Relaxed structures: ThRuSi3

In ThRuSi3, one Si atom in 15 (4-fold site) was replaced by Al, Ge or As. All runs used one cell of 25 atoms, in which the atoms and the lattice relaxed.

ThRuSi3 (I4mm), relaxed in r2SCAN:
{"group": "I4mm", "cell": {"a": 4.228, "c": 9.903}, "sites": [["Ru", "2a", 0, 0, 0.6604], ["Si", "2a", 0, 0, 0.4232], ["Si", "4b", 0, 0.5, 0.2678], ["Th", "2a", 0, 0, 0]]}

ThRuSi3 (I4mm), relaxed in PBEsol:
{"group": "I4mm", "cell": {"a": 4.201, "c": 9.823}, "sites": [["Ru", "2a", 0, 0, 0.6594], ["Si", "2a", 0, 0, 0.4218], ["Si", "4b", 0, 0.5, 0.2679], ["Th", "2a", 0, 0, 0.0023]]}

ThRuSi3 (I4mm), relaxed in r2SCAN+D3(BJ)-ATM:
{"group": "I4mm", "cell": {"a": 4.212, "c": 9.878}, "sites": [["Ru", "2a", 0, 0, 0.66], ["Si", "2a", 0, 0, 0.4227], ["Si", "4b", 0, 0.5, 0.268], ["Th", "2a", 0, 0, 0.0005]]}

ThRuSi3 (I4mm), relaxed in HSE06:
{"group": "I4mm", "cell": {"a": 4.211, "c": 9.873}, "sites": [["Ru", "2a", 0, 0, 0.661], ["Si", "2a", 0, 0, 0.4244], ["Si", "4b", 0, 0.5, 0.267], ["Th", "2a", 0, 0, 0.9998]]}

Al substituting for Si (4-fold site) in ThRuSi3 (I4mm), 1 in 15, relaxed in r2SCAN:
25
Lattice="6.3085 2.1223 -4.9922 2.1015 -6.3631 -4.9922 -2.1015 6.3631 -4.9922" pbc="T T T"
Si 6.333 0.016 -12.663
Si 4.206 2.122 -12.65
Th 0 0.002 -9.961
Th 4.206 -0.019 -10.013
Th 4.206 4.262 -10.013
Si 2.121 2.123 -9.267
Si 6.29 2.121 -9.267
Si 6.31 -2.111 -9.196
Si 4.181 -2.135 -7.671
Si 2.146 0.043 -7.663
Si 6.282 0.065 -7.658
Si 0.032 2.133 -7.672
Si 2.129 4.179 -7.658
Al 4.206 2.122 -7.631
Ru 4.183 -4.257 -6.619
Ru 0.022 0.015 -6.619
Ru 0.001 4.242 -6.602
Ru 4.211 -0.07 -6.543
Ru 4.2 4.314 -6.543
Th 2.102 -2.121 -4.988
Th 2.103 2.119 -4.968
Si 4.203 -0.008 -4.204
Si 0.001 4.242 -4.245
Si 2.071 -0.012 -2.68
Si -0.043 2.079 -2.671

Al substituting for Si (4-fold site) in ThRuSi3 (I4mm), 1 in 15, relaxed in PBEsol:
25
Lattice="6.2677 2.1092 -4.9515 2.0879 -6.3238 -4.9515 -2.0879 6.3238 -4.9515" pbc="T T T"
Si 6.292 0.016 -12.562
Si 4.179 2.109 -12.547
Th 4.179 -0.02 -9.956
Th 4.178 4.237 -9.956
Th 0 0.002 -9.901
Si 2.106 2.109 -9.177
Si 6.251 2.109 -9.177
Si 6.27 -2.098 -9.101
Si 4.153 -2.122 -7.611
Si 2.132 0.035 -7.606
Si 6.243 0.056 -7.601
Si 0.032 2.12 -7.611
Al 4.179 2.109 -7.567
Si 2.114 4.162 -7.601
Ru 4.154 -4.23 -6.556
Ru 0.023 0.014 -6.556
Ru 4.185 -0.071 -6.478
Ru 0.001 4.216 -6.539
Ru 4.173 4.289 -6.478
Th 2.089 -2.108 -4.972
Th 2.089 2.106 -4.949
Si 0.001 4.216 -4.195
Si 4.175 -0.008 -4.149
Si 2.057 -0.011 -2.659
Si -0.043 2.074 -2.655

Al substituting for Si (4-fold site) in ThRuSi3 (I4mm), 1 in 15, relaxed in r2SCAN+D3(BJ)-ATM:
25
Lattice="6.2866 2.1141 -4.9767 2.0944 -6.3392 -4.9767 -2.0944 6.3392 -4.9767" pbc="T T T"
Si 6.312 0.015 -12.626
Si 4.191 2.114 -12.612
Th 4.191 -0.018 -9.989
Th 4.191 4.245 -9.989
Th -0.001 0.002 -9.936
Si 6.289 -2.103 -9.16
Si 2.113 2.114 -9.233
Si 6.269 2.113 -9.233
Si 0.034 2.125 -7.651
Si 4.165 -2.126 -7.649
Si 2.139 0.041 -7.642
Si 6.261 0.065 -7.637
Al 4.191 2.114 -7.61
Si 2.121 4.162 -7.637
Ru 4.168 -4.24 -6.594
Ru 0.022 0.015 -6.594
Ru 0.001 4.226 -6.577
Ru 4.197 -0.069 -6.518
Ru 4.185 4.297 -6.518
Th 2.095 -2.113 -4.979
Th 2.097 2.111 -4.96
Si 4.188 -0.009 -4.183
Si 0.001 4.226 -4.226
Si 2.062 -0.012 -2.674
Si -0.043 2.072 -2.665

Al substituting for Si (4-fold site) in ThRuSi3 (I4mm), 1 in 15, relaxed in HSE06:
25
Lattice="6.2852 2.114 -4.9763 2.094 -6.3389 -4.9763 -2.094 6.3389 -4.9763" pbc="T T T"
Si 6.31 0.016 -12.616
Si 4.19 2.114 -12.604
Th 4.191 -0.017 -9.978
Th 4.189 4.245 -9.978
Th 0.002 0.002 -9.929
Si 6.288 -2.105 -9.18
Si 2.113 2.115 -9.247
Si 6.268 2.113 -9.247
Si 4.165 -2.127 -7.639
Si 2.135 0.033 -7.63
Si 6.261 0.049 -7.627
Si 0.028 2.124 -7.641
Al 4.19 2.114 -7.596
Si 2.12 4.178 -7.627
Ru 4.17 -4.24 -6.602
Ru 0.02 0.014 -6.602
Ru 0.001 4.226 -6.586
Ru 4.195 -0.07 -6.53
Ru 4.185 4.297 -6.53
Th 2.095 -2.113 -4.97
Th 2.094 2.111 -4.952
Si 4.186 -0.007 -4.204
Si 0.001 4.226 -4.241
Si 2.067 -0.011 -2.665
Si -0.04 2.08 -2.653

Ge substituting for Si (4-fold site) in ThRuSi3 (I4mm), 1 in 15, relaxed in r2SCAN:
25
Lattice="6.3434 2.1266 -4.9562 2.1137 -6.3778 -4.9562 -2.1137 6.3778 -4.9562" pbc="T T T"
Si 6.341 0.023 -12.566
Si 4.229 2.126 -12.565
Th 4.234 -0.007 -9.909
Th 4.224 4.26 -9.909
Th 4.23 8.498 -9.91
Si 6.347 -2.129 -9.153
Si 2.084 2.122 -9.162
Si 4.231 -2.148 -7.609
Si 2.112 -0.043 -7.61
Si 6.344 -0.042 -7.608
Si -0.003 2.129 -7.61
Ge 4.229 2.126 -7.614
Si 2.114 4.295 -7.608
Ru 0 4.252 -6.55
Ru 4.229 -4.263 -6.549
Ru 4.228 -0.055 -6.537
Ru -0.001 0.012 -6.549
Ru 4.23 4.308 -6.537
Th 2.114 -2.126 -4.954
Th 2.114 2.133 -4.954
Si 0.03 0.004 -4.206
Si 4.225 0.004 -4.197
Si 0 4.252 -4.203
Si 2.117 -0.003 -2.653
Si 0.003 2.169 -2.654

Ge substituting for Si (4-fold site) in ThRuSi3 (I4mm), 1 in 15, relaxed in PBEsol:
25
Lattice="6.3053 2.1123 -4.9146 2.1012 -6.3352 -4.9146 -2.1012 6.3352 -4.9146" pbc="T T T"
Si 6.304 0.022 -12.462
Si 4.204 2.112 -12.46
Th 4.208 -0.007 -9.85
Th 4.199 4.232 -9.85
Si 6.308 -2.115 -9.06
Si 2.071 2.109 -9.069
Ge 4.204 2.112 -7.552
Si 4.205 -2.133 -7.548
Si 2.1 -0.034 -7.547
Si 6.306 -0.031 -7.546
Si -0.004 2.116 -7.546
Si 2.101 4.255 -7.546
Ru 4.204 -4.235 -6.483
Ru 4.203 -0.052 -6.472
Ru 0 0.012 -6.483
Ru 0 4.224 -6.485
Ru 4.205 4.276 -6.472
Th 2.102 -2.112 -4.936
Th 2.101 2.117 -4.935
Th 6.306 2.107 -4.935
Si 0.031 0.003 -4.154
Si 0 4.224 -4.152
Si 4.201 0.004 -4.146
Si 2.106 -0.004 -2.632
Si 0.002 2.146 -2.632

Ge substituting for Si (4-fold site) in ThRuSi3 (I4mm), 1 in 15, relaxed in r2SCAN+D3(BJ)-ATM:
25
Lattice="6.3192 2.1182 -4.9428 2.1058 -6.3529 -4.9428 -2.1058 6.3529 -4.9428" pbc="T T T"
Si 6.318 0.023 -12.534
Si 4.213 2.118 -12.533
Th 4.218 -0.007 -9.888
Th 4.208 4.243 -9.888
Si 6.322 -2.121 -9.124
Si 2.076 2.114 -9.131
Si 4.213 -2.14 -7.591
Si 2.103 -0.041 -7.591
Si 6.32 -0.041 -7.59
Si -0.004 2.121 -7.591
Ge 4.213 2.118 -7.595
Si 2.105 4.277 -7.59
Ru 4.213 -4.247 -6.526
Ru 4.211 -0.054 -6.515
Ru -0.001 0.012 -6.526
Ru 0 4.235 -6.528
Ru 4.214 4.291 -6.515
Th 2.106 -2.117 -4.946
Th 2.106 2.124 -4.946
Th 6.32 2.112 -4.946
Si 0.03 0.004 -4.189
Si 4.209 0.004 -4.181
Si 0 4.235 -4.187
Si 2.111 -0.003 -2.648
Si 0.003 2.159 -2.649

Ge substituting for Si (4-fold site) in ThRuSi3 (I4mm), 1 in 15, relaxed in HSE06:
25
Lattice="6.316 2.118 -4.9417 2.1046 -6.352 -4.9417 -2.1046 6.352 -4.9417" pbc="T T T"
Si 6.313 0.022 -12.52
Si 4.211 2.118 -12.52
Th 4.215 -0.007 -9.88
Th 4.206 4.243 -9.88
Th 4.212 8.464 -9.878
Si 6.319 -2.12 -9.138
Si 2.077 2.114 -9.148
Si 4.213 -2.138 -7.578
Si 2.104 -0.037 -7.58
Si 6.316 -0.037 -7.579
Si 0.002 2.121 -7.58
Ge 4.211 2.118 -7.585
Si 2.105 4.272 -7.579
Ru 4.21 -4.247 -6.535
Ru 4.21 -0.054 -6.522
Ru 0 0.012 -6.535
Ru 0 4.235 -6.536
Ru 4.212 4.289 -6.522
Th 2.105 -2.117 -4.939
Th 2.104 2.124 -4.936
Si 0.029 0.003 -4.206
Si 4.207 0.003 -4.196
Si 0 4.235 -4.202
Si 2.103 -0.004 -2.638
Si 0.001 2.155 -2.638

As substituting for Si (4-fold site) in ThRuSi3 (I4mm), 1 in 15, relaxed in r2SCAN:
25
Lattice="6.3706 2.13 -4.932 2.1212 -6.3829 -4.932 -2.1212 6.3829 -4.932" pbc="T T T"
Si 6.356 0.026 -12.501
Si 4.247 2.129 -12.504
Ru 6.357 2.136 -11.432
Th 4.257 -0.012 -9.858
Th 4.237 4.271 -9.858
Si 6.378 -2.14 -9.119
Si 2.062 2.117 -9.092
Si 4.26 -2.151 -7.569
Si 2.095 -0.085 -7.57
Si 6.387 -0.106 -7.572
Si -0.023 2.124 -7.568
As 4.247 2.129 -7.596
Si 2.108 4.365 -7.572
Ru 4.258 -4.26 -6.5
Ru 4.243 -0.037 -6.53
Ru 0.001 4.256 -6.518
Ru 4.251 4.295 -6.53
Th 2.123 -2.127 -4.932
Th 2.121 2.144 -4.942
Th 6.374 2.115 -4.942
Si 0.062 0.011 -4.16
Si 4.238 0.016 -4.187
Si 0.001 4.256 -4.176
Si 2.147 0.005 -2.636
Si 0.029 2.214 -2.638

As substituting for Si (4-fold site) in ThRuSi3 (I4mm), 1 in 15, relaxed in PBEsol:
25
Lattice="6.331 2.1139 -4.8926 2.1091 -6.3378 -4.8926 -2.1091 6.3378 -4.8926" pbc="T T T"
Si 6.316 0.023 -12.403
Si 4.221 2.113 -12.405
Ru 6.318 2.12 -11.331
Th 4.229 -0.011 -9.802
Th 4.213 4.238 -9.802
Si 6.336 -2.124 -9.033
Si 2.05 2.105 -9.004
Si 4.235 -2.133 -7.511
Si 2.084 -0.07 -7.508
Si 6.346 -0.08 -7.513
Si -0.025 2.109 -7.507
As 4.221 2.113 -7.54
Si 2.096 4.307 -7.513
Ru 4.217 -0.031 -6.469
Ru 0.001 4.225 -6.455
Ru 4.224 4.258 -6.469
Ru 4.233 -4.23 -6.439
Th 2.11 -2.112 -4.915
Th 2.107 2.126 -4.922
Th 6.335 2.101 -4.922
Si 0.061 0.009 -4.111
Si 4.214 0.013 -4.14
Si 0.001 4.225 -4.129
Si 2.135 0.004 -2.614
Si 0.027 2.183 -2.616

As substituting for Si (4-fold site) in ThRuSi3 (I4mm), 1 in 15, relaxed in r2SCAN+D3(BJ)-ATM:
25
Lattice="6.3469 2.1216 -4.9191 2.1133 -6.3577 -4.9191 -2.1133 6.3577 -4.9191" pbc="T T T"
Si 6.334 0.027 -12.472
Si 4.231 2.121 -12.473
Ru 6.334 2.128 -11.398
Th 4.241 -0.011 -9.836
Th 4.222 4.252 -9.836
Si 6.353 -2.132 -9.091
Si 2.055 2.109 -9.063
Si 4.243 -2.143 -7.553
Si 2.087 -0.083 -7.552
Si 6.363 -0.104 -7.554
Si -0.024 2.115 -7.551
As 4.231 2.121 -7.576
Si 2.1 4.346 -7.554
Ru 4.242 -4.244 -6.479
Ru 4.228 -0.036 -6.509
Ru 0.001 4.239 -6.497
Ru 4.235 4.278 -6.509
Th 2.115 -2.119 -4.924
Th 2.113 2.135 -4.934
Th 6.35 2.107 -4.934
Si 4.223 0.016 -4.172
Si 0.001 4.239 -4.161
Si 0.061 0.011 -4.144
Si 2.14 0.005 -2.632
Si 0.029 2.203 -2.633

As substituting for Si (4-fold site) in ThRuSi3 (I4mm), 1 in 15, relaxed in HSE06:
25
Lattice="6.3434 2.1198 -4.9169 2.1124 -6.353 -4.9169 -2.1124 6.353 -4.9169" pbc="T T T"
Si 6.329 0.024 -12.454
Si 4.229 2.119 -12.458
Ru 6.332 2.126 -11.403
Th 4.238 -0.011 -9.826
Th 4.221 4.25 -9.826
Th 4.234 8.458 -9.838
Si 6.35 -2.128 -9.1
Si 2.057 2.108 -9.075
As 4.229 2.119 -7.576
Si 4.241 -2.138 -7.537
Si 2.089 -0.074 -7.54
Si 6.359 -0.089 -7.543
Si -0.016 2.115 -7.539
Si 2.1 4.327 -7.543
Ru 4.239 -4.241 -6.486
Ru 4.226 -0.031 -6.514
Ru 0.001 4.236 -6.502
Ru 4.232 4.27 -6.514
Th 2.114 -2.117 -4.916
Th 2.112 2.133 -4.921
Si 0.058 0.011 -4.158
Si 4.221 0.014 -4.183
Si 0.001 4.236 -4.174
Si 2.131 0.004 -2.622
Si 0.026 2.192 -2.623
